TiVMoTe6 (Cm)

This crystal was derived from V2MoTe6 (C2/m) by replacing 50% of the V by Ti in an ordered pattern.

Structure relaxed by r2SCAN+rVV10 in a DFT program. Also run on that structure: the hybrid HSE06 and the hybrid HSE12s. Relaxed separately: rVV10.

Computing times, on virtual CPUs of a shared AMD EPYC server
Method | k-points | One run
r2SCAN+rVV10 | 8×4×8 | 1.7 min on 2 CPUs
rVV10 | 8×4×8 | 2.4 min on 1 CPU
r2SCAN+SOC | 8×4×8 | 3 min on 4 CPUs
HSE06 | 8×4×8 | 92 s on 12 CPUs
HSE12s | 8×4×8 | 1.9 min on 12 CPUs
One run is the wall time to compute the 9-atom cell from scratch, at fixed geometry with those k-points, plus any analysis of its bands, orbitals and charges, which differs between methods.

A machine-learned potential finds that this structure, once disturbed, distorts and gains at least 6 meV per atom. HSE06 tends to make a metal's bands too wide and its moments too large, so a GGA is often nearer to measurement. HSE12s tends to make a metal's bands too wide and its moments too large, so a GGA is often nearer to measurement. HSE12s is a refit of the screened hybrid HSE06, with more exact exchange of half the range. The density of states is a broadened average over interpolated bands, and can be 20% or more from the value at the Fermi level itself.

The crystal is monoclinic (Cm). Its primitive cell in POSCAR format:
TiVMoTe6
1.0
3.6119 0 0
0 -2.9601 -7.4579
-1.806 8.6718 -0.0765
Ti V Mo Te
1 1 1 6
Direct
0.3475 0.697 0.6951
0.6449 0.2865 0.2898
0.0086 0.0191 0.0172
0.1717 0.0731 0.3435
0.8341 0.9334 0.6683
0.1697 0.5544 0.3394
0.8225 0.4227 0.6451
0.4924 0.26 0.9848
0.5085 0.7538 0.017

Property | Method and value
Formation energy (eV/atom) | r2SCAN+rVV10 gives −0.447, rVV10 gives −0.306
Volume per atom (Å³) | r2SCAN+rVV10 gives 26.05, rVV10 gives 26.86
Bulk modulus (GPa) | rVV10 gives 36
Density of states within 0.4 eV of E_F (states/eV per atom) | r2SCAN+rVV10 gives 0.53, HSE06 gives 0.37, rVV10 gives 0.63, HSE12s gives 0.37
Shear modulus (GPa) | rVV10 gives 15

It has no band gap in r2SCAN+rVV10, and the states at the Fermi level are mainly Te p, V d and Mo d. It has none in HSE06 or HSE12s either.

At 0 K, r2SCAN+rVV10 finds no imaginary vibration at the zone centre.